BiHBrI (P3m1)

This crystal was modelled from YHBrI (P-3m1) by replacing Y by Lu, then rearranging the Br and I atoms into a pattern of space group P3m1, then replacing Lu by Bi.

How was it computed?
The geometry is from r2SCAN+D3(BJ) (VASP, 520 eV cutoff) under symmetry constraints. Single-point runs followed with the hybrid HSE06+D3(BJ) (VASP).

Computing times, on virtual CPUs of a shared Intel Xeon server
Method | k-points | One run
r2SCAN+D3(BJ) (VASP) | 8×8×1 | not given
r2SCAN+D3(BJ) (GPAW) | 8×8×1 | 18 min on 8 CPUs
r2SCAN+rVV10 (VASP) | 8×8×1 | not given
TASK (VASP) | 8×8×1 | not given
r2SCANh (VASP) | 4×4×1 | not given
HSE06+D3(BJ) (VASP) | 5×5×1 | not given
One run is the wall time to compute the 16-atom cell from scratch, at fixed geometry with those k-points, plus any analysis of its bands, orbitals and charges, which differs between methods. Semilocal runs correct the energies, forces and stresses of r2SCANh (VASP) for a coarse k-mesh, and a single run's time leaves them out.

A machine-learned potential finds that this structure, once disturbed, distorts and gains at least 55 meV per atom. Spin-orbit coupling is left out of the properties listed below, though the crystal holds Bi and I. The formation energy's elemental references include the Br2 molecule and the I2 molecule.

What does the calculation predict?
Property | r2SCAN+D3(BJ) | HSE06+D3(BJ)
Band gap (eV) | 1.00 | 1.27
Formation energy (eV/atom) | −0.398 | n/a
Volume per atom (Å³) | 25.87 | n/a
Harmonic-mean electron mass (m_e) | 0.486 | n/a

In r2SCAN+D3(BJ) the gap is indirect; the valence edge is mainly H s and Bi s; the conduction edge is mainly Bi p. Local-orbital vdW-DF-C09 in the program SIESTA disagrees on the band gap, giving 0.52 eV. LDA in the program GPAW disagrees on the band gap, giving 0.52 eV.

What is known of its stability?
At 0 K, the machine-learned potential SevenNet-0+D3(BJ) finds it unstable, with imaginary vibration at the zone centre (down to 97i cm⁻¹).

Where are the atoms?
The crystal is trigonal (P3m1). Its primitive cell in POSCAR format:
BiHBrI
1.0
3.994 0 0
-1.997 3.4589 0
0 0 29.9625
H Br I Bi
4 4 4 4
Direct
0.3333 0.6667 0.1155
0.3333 0.6667 0.6294
0.6667 0.3333 0.3794
0.6667 0.3333 0.8796
0.3333 0.6667 0.446
0.3333 0.6667 0.9463
0.6667 0.3333 0.0489
0.6667 0.3333 0.6961
0.6667 0.3333 0.5551
0.3333 0.6667 0.305
0.3333 0.6667 0.8053
0.6667 0.3333 0.1898
0 0 0.1147
0 0 0.6296
0 0 0.3795
0 0 0.8798